SrMg3Ag2 (P6/mmm)

The starting structure is a calculated one from the Alexandria database (agm002375812).

How was it computed?
Our DFT code relaxed the cell in r2SCAN, with our DFT code's soft PAW datasets, plane waves to 500 eV, Gaussian smearing of 0.1 eV. A copy was also relaxed with PBEsol (our DFT code).

Computing times, on virtual CPUs of a shared Intel Xeon server
Method | k-points | One run
r2SCAN (our DFT code) | 7×7×8 | 61 s on 1 CPU
PBEsol (our DFT code) | 7×7×8 | 41 s on 1 CPU
TPSS (VASP) | 7×7×8 | not given
OFR2 (VASP) | 7×7×8 | not given
HSE06 (our DFT code) | 6×6×7 | 1.7 min on 4 CPUs
HSE12 (our DFT code) | 6×6×7 | 96 s on 4 CPUs
One run is the wall time to compute the 6-atom cell from scratch, at fixed geometry with those k-points, plus any analysis of its bands, orbitals and charges, which differs between methods.

The plasma energy is the unscreened one, from the bands' slopes on the Fermi surface, which was sampled on a fine grid of its own, and not on the k-mesh. It is not the plasmon's energy, which is shifted by transitions between bands. Among metals that have been measured, Drude fits to optical data mostly come within 10% of such values for simple and noble metals. They are up to about 40% lower for transition metals and their compounds, and lower still for strongly correlated ones. The mean over directions is a root mean square. The resistivity is only the part that phonons cause in a perfect, ordered crystal, by the Boltzmann equation with harmonic phonons and no thermal expansion. In tests, half of 74 compounds measured 1.1 to 2 times r2SCAN's value, or 1.2 to 2.1 times PBEsol's, in part from their defects. A quarter measured more, carbides often several times as much, and a few about a third less than was computed. The mean over directions is the inverse of the mean conductivity, and is near a polycrystal's value.

Where are the atoms?
The crystal is hexagonal (P6/mmm). Its primitive cell in extended XYZ format, in Å:
6
Lattice="6.0467 0 0 -3.0234 5.2366 0 0 0 4.5784" pbc="T T T"
Mg 3.023 0 2.289
Mg 1.512 2.618 2.289
Mg -1.512 2.618 2.289
Sr 0 0 0
Ag 0 3.491 0
Ag 3.023 1.746 0

What does the calculation predict?
Formation energy (eV/atom): r2SCAN gives −0.189, PBEsol gives −0.204
Volume per atom (Å³): r2SCAN gives 24.16, PBEsol gives 23.49
Resistivity from phonons at 300 K (mean over directions), in μΩ cm: r2SCAN gives 10.4, PBEsol gives 10.7
Drude plasma energy (mean over directions), in eV: r2SCAN gives 5.87, PBEsol gives 5.90

It has no band gap in r2SCAN. It has none in HSE06 or HSE12 either.

What is known of its stability?
At 0 K, r2SCAN finds no imaginary vibration in a supercell of 72 atoms.